Computed properties of InGa2Al (Pmmm)

The starting structure is a calculated one from the Alexandria database (agm005653760).

The geometry is from r2SCAN (our DFT code, 500 eV cutoff) under symmetry constraints. Values from PBEsol (our DFT code) follow a separate relaxation.

Computing times, on virtual CPUs of a shared Intel Xeon server
Method | k-points | One run
r2SCAN (our DFT code) | 13×13×4 | 79 s on 1 CPU
r2SCAN (VASP) | 13×13×4 | not given
PBEsol (our DFT code) | 13×13×4 | 53 s on 1 CPU
r2SCAN+SOC (our DFT code) | 13×13×4 | 2.4 min on 1 CPU
TM (VASP) | 13×13×4 | not given
HSE06 (our DFT code) | 11×11×3 | 1.8 min on 2 CPUs
HSE12 (our DFT code) | 11×11×3 | 1.9 min on 2 CPUs
One run is the wall time to compute the 4-atom cell from scratch, at fixed geometry with those k-points, plus any analysis of its bands, orbitals and charges, which differs between methods.

The plasma energy is the unscreened one, from the bands' slopes on the Fermi surface, which was sampled on a fine grid of its own, and not on the k-mesh. It is not the plasmon's energy, which is shifted by transitions between bands. Among metals that have been measured, Drude fits to optical data mostly come within 10% of such values for simple and noble metals. They are up to about 40% lower for transition metals and their compounds, and lower still for strongly correlated ones. The mean over directions is a root mean square. The product ρλ of resistivity and mean free path follows from the Fermi surface alone, which was sampled on a fine grid of its own, and not on the k-mesh. It assumes one mean free path λ for all electrons, and gives neither ρ nor λ by itself. The smaller it is, the less resistivity a thin film's or wire's surfaces add. As a guide to real films it is rough: among metals that have been measured, fits to resistivity against thickness match it for some, and are larger for most, at times tenfold. The mean over directions is a harmonic one.

The crystal is orthorhombic, Pmmm (No. 47), with a = 2.993 Å, b = 3.071 Å, c = 8.589 Å. Its sites are Al 1d (1/2, 0, 1/2); Ga 2r (0, 1/2, 0.293); In 1a (0, 0, 0).

At 0 K, PBEsol finds an imaginary vibration in a supercell of 128 atoms, which may only come from too few k-points. In r2SCAN it is unstable against its elements.

Method | Formation energy (eV/atom) | Volume per atom (Å³) | Drude plasma energy (mean over directions), in eV | Resistivity times mean free path, ρλ (mean over directions), in 10⁻¹⁶ Ω m²
r2SCAN | 0.076 | 19.74 | 9.89 | 7.12
PBEsol | 0.040 | 19.56 | 9.88 | 6.80

It has no band gap in r2SCAN. It has none in HSE06 or HSE12 either.